Computed properties of CoCu5 (R32)

This crystal was derived from CoPd5 (R32) by replacing Pd by Ni, then replacing Ni by Cu.

Method
Structure relaxed by PBEsol in our DFT code. Relaxed separately: the hybrid HSE06 (our DFT code), the machine-learned potential PET-OMat-S and r2SCAN (our DFT code).

Computing times, on virtual CPUs of a shared AMD EPYC server
Method | k-points | One run
PBEsol (our DFT code) | 10×10×10 | 1.8 min on 1 CPU
r2SCAN (our DFT code) | 10×10×10 | 2 min on 1 CPU
HSE06 (our DFT code) | 8×8×8 | 91 s on 12 CPUs
HISS (our DFT code) | 8×8×8 | 75 s on 12 CPUs
PET-OMat-S | n/a | under 1 s on 1 CPU
PBEsol+DMFT (w2dynamics) | 12×12×12 | not given
One run is the wall time to compute the 6-atom cell from scratch, at fixed geometry with those k-points, plus any analysis of its bands, orbitals and charges, which differs between methods. DMFT's k-points and times are for primitive cells, which can have fewer atoms, and one run covers its bands and all the iterations of its loop.

HSE06 tends to make a metal's bands too wide and its moments too large, so a GGA is often nearer to measurement. The density of states is a broadened average over interpolated bands, and can be 20% or more from the value at the Fermi level itself. Bulk CoCu5 was computed with parallel spins. At its relaxed geometry under PBEsol, the lower of two antiparallel starts ends within 15 meV per magnetic atom, so the true order is left open.

Structure
{"space_group": "R32 (No. 155, hexagonal axes)", "abc_angstrom": [4.329, 4.329, 12.386], "angles": [90, 90, 120], "sites": [["Co", "3a", 0, 0, 0], ["Cu", "6c", 0, 0, 0.333], ["Cu", "9e", 0, 0.3345, 0.5]]}

Properties
Property | PBEsol | HSE06 | PET-OMat-S | r2SCAN
Formation energy (eV/atom) | 0.128 | n/a | 0.121 | 0.111
Spin moment per atom (μB) | 0.22 | 0.33 | n/a | 0.31
Volume per atom (Å³) | 11.17 | n/a | 11.65 | 11.53
Bulk modulus (GPa) | 175 | n/a | 148 | n/a
Density of states at E_F (states/eV per atom) | 0.96 | 0.27 | n/a | 0.40
Shear modulus (GPa) | 60 | n/a | 53 | n/a
Debye temperature from elasticity (K) | 379 | n/a | 360 | n/a
Highest phonon at Γ (cm⁻¹) | 272 | n/a | 256 | 252

It has no band gap in PBEsol, and the states at the Fermi level are mainly Co d and Cu d. It has none in HSE06 or HISS either. VdW-DF2 in the program VASP disagrees on the volume per atom, giving 12.98 Å³. Dynamical mean-field theory (PBEsol+DMFT in w2dynamics; U = 7.3 eV and J = 0.88 eV on Co d) describes the paramagnet at 600 K. Such results depend on U and J. The paramagnet is a Fermi liquid. It has a mass enhancement of 2.2 and unscreened d moments of up to 1.0 μB.

Stability
At 0 K, PBEsol finds no imaginary vibration at the zone centre. In PBEsol it is unstable against its elements.